Relaxed structures: NiAgCu2

Films of NiAgCu2 with (11-20) faces were cut to different thicknesses. Each has the bulk's composition, and bare surfaces. The in-plane lattice was held at the bulk's, and all atoms relaxed.

NiAgCu2 (R3m), relaxed in PBEsol:
{"group": "R3m", "cell": {"a": 2.625, "c": 50.369}, "sites": [["Ag", "3a", 0, 0, 0.1204], ["Ag", "3a", 0, 0, 0.5036], ["Cu", "3a", 0, 0, 0.2545], ["Cu", "3a", 0, 0, 0.3714], ["Cu", "3a", 0, 0, 0.8818], ["Cu", "3a", 0, 0, 0.9985], ["Ni", "3a", 0, 0, 0.6265], ["Ni", "3a", 0, 0, 0.7432]]}

The (11-20) surface of NiAgCu2 (R3m), 3.9 Å film, spin-polarized, relaxed in PBEsol:
24
Lattice="16.858 0 0 -0.4087 4.5281 0 0 0 15.6249" pbc="T T F"
Ag 10.592 1.872 6.318
Ag 7.834 4.403 6.31
Cu 14.786 0.694 6.641
Cu 3.977 0.973 6.641
Cu -0.144 2.305 6.639
Cu 5.867 2.6 6.628
Ni 12.548 3.623 6.71
Ni 1.704 3.91 6.715
Cu 0.029 0.062 7.812
Cu 6.086 0.346 7.812
Ni 12.728 1.352 7.812
Ni 1.915 1.645 7.812
Ag 8.188 2.134 7.812
Cu 14.615 2.93 7.812
Cu 3.79 3.226 7.812
Ag 10.222 4.146 7.812
Ni 12.548 3.623 8.915
Ni 1.704 3.91 8.91
Cu 14.786 0.694 8.984
Cu 3.977 0.973 8.984
Cu -0.144 2.305 8.986
Cu 5.867 2.6 8.997
Ag 10.592 1.872 9.307
Ag 7.834 4.403 9.315

The (11-20) surface of NiAgCu2 (R3m), 5.2 Å film, spin-polarized, relaxed in PBEsol:
32
Lattice="16.858 0 0 -0.4087 4.5281 0 0 0 16.9374" pbc="T T F"
Ag 10.618 1.91 6.24
Ag 7.81 4.383 6.223
Cu 14.782 0.703 6.736
Cu 3.985 0.959 6.727
Cu -0.144 2.303 6.742
Cu 5.845 2.595 6.692
Ni 12.55 3.635 6.811
Ni 1.719 3.893 6.829
Ag 8.168 2.12 7.661
Ag 10.225 4.182 7.682
Cu 0.037 0.049 7.77
Cu 6.112 0.334 7.765
Ni 12.706 1.37 7.797
Ni 1.919 1.627 7.798
Cu 14.601 2.943 7.783
Cu 3.801 3.219 7.79
Cu 4.006 0.955 9.147
Ni 12.502 3.634 9.14
Ni 1.715 3.891 9.14
Cu 14.805 0.679 9.154
Cu -0.167 2.313 9.168
Cu 5.907 2.598 9.172
Ag 10.429 1.918 9.256
Ag 7.964 4.384 9.276
Ni 12.754 1.371 10.126
Ni 1.924 1.629 10.108
Cu 0.061 0.039 10.196
Cu 6.05 0.331 10.245
Cu 14.578 2.967 10.202
Cu 3.781 3.223 10.211
Ag 8.015 2.119 10.715
Ag 10.414 4.174 10.698

The (11-20) surface of NiAgCu2 (R3m), 6.6 Å film, spin-polarized, relaxed in PBEsol:
40
Lattice="16.858 0 0 -0.4087 4.5281 0 0 0 18.2499" pbc="T T F"
Ag 10.713 1.891 6.186
Ag 7.737 4.399 6.169
Cu 14.814 0.691 6.737
Cu 3.944 0.984 6.731
Cu -0.131 2.297 6.741
Cu 5.804 2.618 6.695
Ni 12.594 3.618 6.831
Ni 1.707 3.9 6.851
Ag 8.186 2.138 7.591
Ag 10.22 4.159 7.6
Cu 0.038 0.045 7.848
Cu 6.062 0.368 7.813
Ni 12.745 1.332 7.851
Ni 1.912 1.636 7.883
Cu 14.623 2.923 7.854
Cu 3.78 3.239 7.858
Cu 14.784 0.663 9.125
Cu 3.992 0.98 9.125
Ag 10.514 1.895 9.125
Cu -0.151 2.292 9.125
Cu 5.898 2.612 9.125
Ni 12.516 3.598 9.125
Ni 1.703 3.906 9.125
Ag 7.887 4.405 9.125
Cu 0.038 0.045 10.402
Cu 6.062 0.368 10.437
Ni 12.745 1.332 10.399
Ni 1.912 1.636 10.367
Cu 14.623 2.923 10.395
Cu 3.78 3.239 10.392
Ag 8.186 2.138 10.658
Ag 10.22 4.159 10.65
Ni 12.594 3.618 11.419
Ni 1.707 3.9 11.399
Cu 14.814 0.691 11.513
Cu 3.944 0.984 11.519
Cu -0.131 2.297 11.509
Cu 5.804 2.618 11.555
Ag 10.713 1.891 12.064
Ag 7.737 4.399 12.081
